Relaxed structures from a DFT study of Ta on Ge's site in Ge (Fd-3m)

They can include metastable forms, forms that only their symmetry keeps from distorting, and reference structures, such as a clean host or a free molecule. Many lattices were held, and may come from another functional.

A supercell with the defect (63 Ge and 1 Ta atoms, charge -1, net moment 2 μB), relaxed in r2SCAN:
64
Lattice="0 0 11.3609 0 -11.3609 0 11.3609 0 0" pbc="T T T"
Ta 0.71 -10.652 0.711
Ge 6.39 -10.65 0.711
Ge 3.566 -7.794 0.697
Ge 9.215 -7.795 0.726
Ge 0.71 -4.97 0.711
Ge 6.39 -4.971 0.713
Ge 3.568 -2.147 0.726
Ge 9.213 -2.147 0.697
Ge 4.966 -9.231 2.131
Ge 2.13 -6.395 2.131
Ge 7.799 -6.379 2.13
Ge 4.983 -3.562 2.131
Ge 10.651 -3.545 2.131
Ge 7.815 -0.709 2.131
Ge 10.618 -9.197 2.165
Ge 2.165 -0.743 2.164
Ge 6.389 -7.813 3.55
Ge 3.547 -4.972 3.55
Ge 9.234 -4.969 3.55
Ge 3.567 -10.665 3.568
Ge 9.214 -10.636 3.568
Ge 0.697 -7.794 3.568
Ge 0.725 -2.146 3.567
Ge 6.393 -2.128 3.55
Ge 2.13 -9.231 4.967
Ge 7.798 -9.233 4.985
Ge 4.969 -6.392 4.97
Ge 10.653 -6.379 4.985
Ge 2.127 -3.562 4.984
Ge 7.813 -3.549 4.97
Ge 4.983 -0.709 4.985
Ge 10.652 -0.709 4.967
Ge 0.71 -10.651 6.392
Ge 6.39 -10.651 6.393
Ge 3.548 -7.813 6.39
Ge 9.233 -7.814 6.394
Ge 0.71 -4.97 6.393
Ge 6.391 -4.97 6.392
Ge 3.547 -2.128 6.394
Ge 9.234 -2.128 6.391
Ge 4.983 -9.232 7.801
Ge 10.652 -9.232 7.818
Ge 2.129 -6.378 7.8
Ge 7.813 -6.392 7.814
Ge 10.653 -3.562 7.801
Ge 4.968 -3.549 7.813
Ge 2.129 -0.709 7.817
Ge 7.799 -0.708 7.8
Ge 9.214 -10.665 9.216
Ge 3.566 -10.637 9.216
Ge 0.725 -7.794 9.216
Ge 6.393 -7.813 9.235
Ge 3.548 -4.968 9.235
Ge 9.233 -4.972 9.235
Ge 0.695 -2.146 9.217
Ge 6.388 -2.128 9.235
Ge 2.164 -9.198 10.619
Ge 10.616 -0.744 10.619
Ge 7.816 -9.231 10.653
Ge 4.983 -6.378 10.654
Ge 10.652 -6.395 10.653
Ge 7.797 -3.563 10.655
Ge 2.13 -3.545 10.653
Ge 4.966 -0.709 10.653

A supercell with the defect (215 Ge and 1 Ta atoms, charge -1, net moment 2 μB), relaxed in r2SCAN:
216
Lattice="0 0 17.0413 0 -17.0413 0 17.0413 0 0" pbc="T T T"
Ta 0.712 -16.333 0.708
Ge 6.387 -16.332 0.709
Ge 12.079 -16.333 0.708
Ge 3.57 -13.475 0.695
Ge 9.232 -13.492 0.71
Ge 14.891 -13.471 0.728
Ge 0.711 -10.659 0.708
Ge 6.405 -10.639 0.71
Ge 12.059 -10.639 0.71
Ge 3.551 -7.811 0.71
Ge 9.232 -7.812 0.71
Ge 14.912 -7.812 0.709
Ge 0.711 -4.967 0.709
Ge 6.405 -4.985 0.709
Ge 12.059 -4.985 0.709
Ge 3.573 -2.152 0.726
Ge 9.231 -2.131 0.709
Ge 14.895 -2.149 0.695
Ge 4.965 -14.911 2.13
Ge 10.654 -14.912 2.129
Ge 2.128 -12.079 2.132
Ge 7.81 -12.07 2.132
Ge 13.471 -12.05 2.129
Ge 4.97 -9.23 2.132
Ge 10.645 -9.224 2.131
Ge 16.332 -9.233 2.129
Ge 2.129 -6.388 2.131
Ge 7.817 -6.397 2.131
Ge 13.49 -6.391 2.131
Ge 4.992 -3.57 2.127
Ge 10.65 -3.55 2.131
Ge 16.331 -3.545 2.13
Ge 7.808 -0.708 2.131
Ge 13.499 -0.709 2.132
Ge 16.295 -14.874 2.167
Ge 2.168 -0.747 2.165
Ge 9.232 -16.331 3.549
Ge 6.388 -13.495 3.546
Ge 3.547 -10.655 3.546
Ge 0.711 -7.812 3.549
Ge 14.915 -4.968 3.546
Ge 12.075 -2.127 3.546
Ge 3.57 -16.346 3.566
Ge 14.891 -16.313 3.57
Ge 0.692 -13.471 3.571
Ge 12.071 -13.49 3.551
Ge 9.231 -10.651 3.55
Ge 14.911 -10.65 3.551
Ge 6.391 -7.811 3.55
Ge 12.071 -7.811 3.55
Ge 3.551 -4.969 3.551
Ge 9.232 -4.971 3.55
Ge 0.725 -2.149 3.565
Ge 6.391 -2.131 3.551
Ge 2.129 -14.909 4.963
Ge 7.81 -14.909 4.971
Ge 13.471 -14.913 4.991
Ge 4.968 -12.072 4.969
Ge 10.65 -12.07 4.971
Ge 16.333 -12.05 4.991
Ge 2.13 -9.23 4.971
Ge 7.809 -9.231 4.971
Ge 13.49 -9.229 4.971
Ge 4.969 -6.389 4.971
Ge 10.651 -6.389 4.971
Ge 16.329 -6.39 4.971
Ge 2.125 -3.566 4.991
Ge 7.81 -3.549 4.971
Ge 13.492 -3.548 4.969
Ge 4.987 -0.705 4.991
Ge 10.65 -0.71 4.971
Ge 16.329 -0.709 4.962
Ge 0.711 -16.333 6.382
Ge 6.405 -16.332 6.402
Ge 12.059 -16.332 6.402
Ge 3.547 -13.495 6.386
Ge 9.231 -13.491 6.39
Ge 14.911 -13.49 6.391
Ge 6.389 -10.653 6.388
Ge 12.072 -10.652 6.389
Ge 0.71 -10.638 6.403
Ge 3.551 -7.812 6.39
Ge 9.231 -7.811 6.39
Ge 14.911 -7.811 6.39
Ge 0.71 -4.984 6.401
Ge 6.391 -4.971 6.39
Ge 12.073 -4.969 6.388
Ge 3.552 -2.132 6.392
Ge 9.232 -2.131 6.39
Ge 14.915 -2.127 6.386
Ge 4.97 -14.91 7.811
Ge 10.644 -14.91 7.817
Ge 16.333 -14.912 7.808
Ge 2.13 -12.07 7.811
Ge 7.809 -12.07 7.811
Ge 13.49 -12.07 7.812
Ge 4.97 -9.231 7.811
Ge 10.651 -9.23 7.811
Ge 16.33 -9.224 7.818
Ge 2.131 -6.395 7.818
Ge 7.81 -6.39 7.811
Ge 13.49 -6.389 7.811
Ge 10.651 -3.55 7.811
Ge 16.33 -3.55 7.811
Ge 4.97 -3.55 7.812
Ge 2.128 -0.708 7.81
Ge 7.816 -0.711 7.818
Ge 13.49 -0.71 7.811
Ge 3.551 -16.331 9.23
Ge 9.232 -16.331 9.23
Ge 14.912 -16.332 9.229
Ge 0.711 -13.492 9.229
Ge 6.391 -13.491 9.23
Ge 12.071 -13.491 9.23
Ge 3.551 -10.651 9.229
Ge 9.231 -10.652 9.23
Ge 14.911 -10.651 9.23
Ge 0.711 -7.812 9.23
Ge 6.39 -7.811 9.23
Ge 12.072 -7.811 9.23
Ge 3.552 -4.97 9.231
Ge 9.231 -4.97 9.23
Ge 14.911 -4.971 9.23
Ge 0.71 -2.131 9.23
Ge 6.391 -2.131 9.231
Ge 12.072 -2.131 9.229
Ge 7.817 -14.91 10.645
Ge 2.131 -9.224 10.646
Ge 16.33 -6.397 10.644
Ge 10.644 -0.712 10.646
Ge 2.129 -14.91 10.654
Ge 13.49 -14.91 10.651
Ge 4.969 -12.07 10.652
Ge 10.651 -12.07 10.652
Ge 16.329 -12.071 10.651
Ge 7.81 -9.23 10.652
Ge 13.49 -9.231 10.652
Ge 4.97 -6.388 10.653
Ge 10.65 -6.39 10.652
Ge 2.13 -3.55 10.651
Ge 7.809 -3.55 10.653
Ge 13.491 -3.549 10.652
Ge 4.969 -0.71 10.651
Ge 16.331 -0.709 10.653
Ge 0.711 -16.332 12.074
Ge 6.405 -16.332 12.056
Ge 12.059 -16.332 12.056
Ge 3.551 -13.49 12.072
Ge 9.232 -13.491 12.071
Ge 14.915 -13.495 12.073
Ge 6.391 -10.652 12.07
Ge 12.073 -10.653 12.072
Ge 0.71 -10.64 12.057
Ge 3.552 -7.81 12.071
Ge 9.231 -7.811 12.071
Ge 14.911 -7.812 12.071
Ge 0.711 -4.986 12.056
Ge 6.389 -4.969 12.072
Ge 12.072 -4.971 12.071
Ge 3.546 -2.127 12.074
Ge 9.23 -2.132 12.071
Ge 14.911 -2.131 12.071
Ge 4.992 -14.914 13.471
Ge 10.65 -14.91 13.491
Ge 16.331 -14.911 13.497
Ge 2.125 -12.05 13.475
Ge 7.81 -12.07 13.492
Ge 13.492 -12.072 13.493
Ge 4.97 -9.229 13.492
Ge 10.651 -9.231 13.491
Ge 16.33 -9.231 13.491
Ge 2.13 -6.39 13.492
Ge 7.809 -6.388 13.491
Ge 13.491 -6.389 13.492
Ge 16.335 -3.571 13.47
Ge 4.967 -3.547 13.494
Ge 10.65 -3.55 13.491
Ge 2.129 -0.709 13.499
Ge 7.81 -0.71 13.492
Ge 13.47 -0.705 13.474
Ge 3.573 -16.315 14.889
Ge 9.231 -16.332 14.91
Ge 14.895 -16.346 14.892
Ge 0.725 -13.476 14.892
Ge 6.391 -13.49 14.911
Ge 12.075 -13.496 14.914
Ge 9.232 -10.651 14.91
Ge 14.915 -10.656 14.914
Ge 3.552 -10.65 14.91
Ge 0.71 -7.811 14.911
Ge 6.391 -7.81 14.91
Ge 12.072 -7.812 14.91
Ge 3.546 -4.967 14.914
Ge 9.23 -4.97 14.91
Ge 14.911 -4.97 14.91
Ge 0.694 -2.152 14.889
Ge 6.387 -2.127 14.914
Ge 12.07 -2.132 14.909
Ge 2.168 -14.877 16.294
Ge 7.809 -14.911 16.333
Ge 13.499 -14.909 16.333
Ge 10.65 -12.07 16.331
Ge 16.329 -12.079 16.332
Ge 4.987 -12.05 16.336
Ge 2.128 -9.231 16.334
Ge 7.816 -9.223 16.33
Ge 13.49 -9.231 16.331
Ge 4.969 -6.39 16.331
Ge 10.644 -6.396 16.33
Ge 16.331 -6.388 16.333
Ge 13.47 -3.567 16.336
Ge 2.129 -3.542 16.333
Ge 7.81 -3.55 16.331
Ge 4.963 -0.709 16.332
Ge 10.652 -0.708 16.333
Ge 16.297 -0.747 16.294

A supercell with the defect (63 Ge and 1 Ta atoms, charge -1, net moment 2 μB), relaxed in HSE06 with r2SCAN's correction to the forces for the k-mesh:
64
Lattice="0 0 11.3504 0 -11.3504 0 11.3504 0 0" pbc="T T T"
Ta 0.708 -10.641 0.711
Ge 6.385 -10.641 0.708
Ge 3.564 -7.787 0.694
Ge 9.206 -7.787 0.723
Ge 0.71 -4.966 0.708
Ge 6.385 -4.966 0.709
Ge 3.565 -2.146 0.722
Ge 9.206 -2.145 0.695
Ge 4.959 -9.222 2.127
Ge 2.125 -6.389 2.127
Ge 7.79 -6.371 2.127
Ge 4.977 -3.558 2.127
Ge 10.641 -3.54 2.128
Ge 7.807 -0.707 2.128
Ge 10.602 -9.184 2.167
Ge 2.164 -0.745 2.163
Ge 6.384 -7.807 3.543
Ge 3.545 -4.969 3.542
Ge 9.226 -4.965 3.543
Ge 6.388 -2.127 3.543
Ge 3.564 -10.655 3.563
Ge 9.205 -10.627 3.564
Ge 0.696 -7.787 3.563
Ge 0.724 -2.144 3.563
Ge 2.126 -9.223 4.961
Ge 7.79 -9.223 4.98
Ge 4.963 -6.386 4.964
Ge 10.643 -6.371 4.979
Ge 2.126 -3.558 4.978
Ge 7.804 -3.545 4.964
Ge 4.978 -0.707 4.978
Ge 10.641 -0.707 4.962
Ge 0.709 -10.641 6.384
Ge 6.385 -10.641 6.384
Ge 3.546 -7.808 6.381
Ge 9.226 -7.807 6.385
Ge 0.71 -4.966 6.384
Ge 6.385 -4.967 6.383
Ge 3.545 -2.126 6.385
Ge 9.226 -2.127 6.381
Ge 4.977 -9.224 7.792
Ge 10.641 -9.221 7.81
Ge 2.127 -6.372 7.791
Ge 7.804 -6.386 7.805
Ge 10.642 -3.559 7.792
Ge 4.963 -3.544 7.805
Ge 2.126 -0.708 7.809
Ge 7.791 -0.707 7.791
Ge 9.207 -10.655 9.205
Ge 3.564 -10.629 9.204
Ge 0.725 -7.787 9.206
Ge 6.388 -7.807 9.223
Ge 3.546 -4.965 9.223
Ge 9.226 -4.969 9.223
Ge 0.696 -2.146 9.204
Ge 6.384 -2.127 9.223
Ge 2.164 -9.188 10.606
Ge 7.808 -9.222 10.643
Ge 4.978 -6.372 10.643
Ge 10.641 -6.389 10.643
Ge 7.791 -3.559 10.643
Ge 2.127 -3.541 10.642
Ge 4.96 -0.708 10.642
Ge 10.606 -0.745 10.605

A supercell with the defect (63 Ge and 1 Ta atoms, charge -1, net moment 2 μB), relaxed in PBEsol with r2SCAN's correction to the forces for the k-mesh:
64
Lattice="0 0 11.4023 0 -11.4023 0 11.4023 0 0" pbc="T T T"
Ta 0.714 -10.691 0.712
Ge 6.415 -10.691 0.712
Ge 3.578 -7.826 0.7
Ge 9.251 -7.826 0.723
Ge 0.714 -4.989 0.712
Ge 6.415 -4.989 0.712
Ge 3.578 -2.153 0.723
Ge 9.251 -2.153 0.7
Ge 4.983 -9.264 2.138
Ge 2.136 -6.417 2.138
Ge 7.827 -6.402 2.138
Ge 4.999 -3.574 2.138
Ge 10.69 -3.558 2.138
Ge 7.842 -0.711 2.138
Ge 10.666 -9.241 2.161
Ge 2.16 -0.734 2.161
Ge 3.578 -10.702 3.576
Ge 9.251 -10.679 3.576
Ge 0.702 -7.826 3.576
Ge 6.412 -7.842 3.56
Ge 3.562 -4.992 3.56
Ge 9.268 -4.987 3.56
Ge 0.725 -2.153 3.576
Ge 6.417 -2.136 3.56
Ge 2.136 -9.264 4.985
Ge 7.827 -9.265 5.001
Ge 4.986 -6.414 4.988
Ge 10.69 -6.402 5.001
Ge 2.136 -3.574 5.001
Ge 7.839 -3.561 4.988
Ge 4.999 -0.711 5.001
Ge 10.69 -0.711 4.985
Ge 0.714 -10.691 6.413
Ge 6.415 -10.691 6.413
Ge 3.562 -7.842 6.411
Ge 9.268 -7.842 6.415
Ge 0.714 -4.989 6.413
Ge 6.415 -4.989 6.413
Ge 3.562 -2.136 6.415
Ge 9.268 -2.136 6.411
Ge 4.999 -9.265 7.829
Ge 10.69 -9.264 7.844
Ge 2.136 -6.402 7.829
Ge 7.839 -6.414 7.841
Ge 4.986 -3.561 7.841
Ge 10.69 -3.574 7.829
Ge 2.136 -0.711 7.844
Ge 7.827 -0.711 7.829
Ge 3.578 -10.679 9.25
Ge 9.251 -10.702 9.25
Ge 0.725 -7.826 9.25
Ge 0.702 -2.153 9.25
Ge 6.417 -7.842 9.266
Ge 3.562 -4.987 9.266
Ge 9.268 -4.992 9.266
Ge 6.412 -2.136 9.266
Ge 7.842 -9.264 10.691
Ge 2.16 -9.241 10.668
Ge 4.999 -6.402 10.692
Ge 10.69 -6.417 10.691
Ge 2.136 -3.558 10.691
Ge 7.827 -3.574 10.692
Ge 4.983 -0.711 10.691
Ge 10.666 -0.734 10.668
